Relaxed structures: Ge3Si4C5

In Ge3Si4C5, every Ge atom was replaced by Sn or Pb. Each began in the structure of Ge3Si4C5, and the atoms and the lattice relaxed within its symmetry.

Sn3Si4C5 (P3m1), unstable to distortion according to a learned potential, relaxed in r2SCAN (VASP):
{"group": "P3m1", "cell": {"a": 3.285, "c": 20.03}, "sites": [["C", "1a", 0, 0, 0.0175], ["C", "1a", 0, 0, 0.4535], ["C", "1b", "1/3", "2/3", 0.4792], ["C", "1c", "2/3", "1/3", 0.2504], ["C", "1c", "2/3", "1/3", 0.3293], ["Si", "1a", 0, 0, 0.3605], ["Si", "1a", 0, 0, 0.9254], ["Si", "1b", "1/3", "2/3", 0.5743], ["Si", "1c", "2/3", "1/3", 0.8639], ["Sn", "1b", "1/3", "2/3", 0.062], ["Sn", "1b", "1/3", "2/3", 0.2041], ["Sn", "1c", "2/3", "1/3", 0.7299]]}

Sn3Si4C5 (P3m1), unstable to distortion according to a learned potential, relaxed in PBEsol (VASP):
{"group": "P3m1", "cell": {"a": 3.226, "c": 19.86}, "sites": [["C", "1a", 0, 0, 0.0158], ["C", "1a", 0, 0, 0.4586], ["C", "1b", "1/3", "2/3", 0.4836], ["C", "1c", "2/3", "1/3", 0.2543], ["C", "1c", "2/3", "1/3", 0.3323], ["Si", "1a", 0, 0, 0.3643], ["Si", "1a", 0, 0, 0.9237], ["Si", "1b", "1/3", "2/3", 0.5805], ["Si", "1c", "2/3", "1/3", 0.854], ["Sn", "1b", "1/3", "2/3", 0.0632], ["Sn", "1b", "1/3", "2/3", 0.2048], ["Sn", "1c", "2/3", "1/3", 0.7148]]}

Pb3Si4C5 (P3m1), unstable to distortion according to a learned potential, relaxed in PBEsol (VASP):
{"group": "P3m1", "cell": {"a": 3.149, "c": 22.622}, "sites": [["C", "1a", 0, 0, 0.4695], ["C", "1a", 0, 0, 0.9758], ["C", "1b", "1/3", "2/3", 0.4919], ["C", "1c", "2/3", "1/3", 0.2927], ["C", "1c", "2/3", "1/3", 0.3563], ["Pb", "1b", "1/3", "2/3", 0.0379], ["Pb", "1b", "1/3", "2/3", 0.2255], ["Pb", "1c", "2/3", "1/3", 0.7068], ["Si", "1a", 0, 0, 0.3865], ["Si", "1a", 0, 0, 0.898], ["Si", "1b", "1/3", "2/3", 0.5777], ["Si", "1c", "2/3", "1/3", 0.8313]]}

Sn3Si4C5 (P3m1), held on the lattice of Ge3Si4C5, relaxed in r2SCAN (VASP):
{"group": "P3m1", "cell": {"a": 3.052, "c": 18.818}, "sites": [["C", "1a", 0, 0, 0.0094], ["C", "1a", 0, 0, 0.4667], ["C", "1b", "1/3", "2/3", 0.4914], ["C", "1c", "2/3", "1/3", 0.2574], ["C", "1c", "2/3", "1/3", 0.3377], ["Si", "1a", 0, 0, 0.3699], ["Si", "1a", 0, 0, 0.9163], ["Si", "1b", "1/3", "2/3", 0.591], ["Si", "1c", "2/3", "1/3", 0.8411], ["Sn", "1b", "1/3", "2/3", 0.0622], ["Sn", "1b", "1/3", "2/3", 0.2029], ["Sn", "1c", "2/3", "1/3", 0.7038]]}

Sn3Si4C5 (P3m1), held on the lattice of Ge3Si4C5, relaxed in PBEsol (VASP):
{"group": "P3m1", "cell": {"a": 3.03, "c": 18.806}, "sites": [["C", "1a", 0, 0, 0.0099], ["C", "1a", 0, 0, 0.4675], ["C", "1b", "1/3", "2/3", 0.4908], ["C", "1c", "2/3", "1/3", 0.2586], ["C", "1c", "2/3", "1/3", 0.3377], ["Si", "1a", 0, 0, 0.3707], ["Si", "1a", 0, 0, 0.917], ["Si", "1b", "1/3", "2/3", 0.5906], ["Si", "1c", "2/3", "1/3", 0.8384], ["Sn", "1b", "1/3", "2/3", 0.0633], ["Sn", "1b", "1/3", "2/3", 0.2025], ["Sn", "1c", "2/3", "1/3", 0.7029]]}
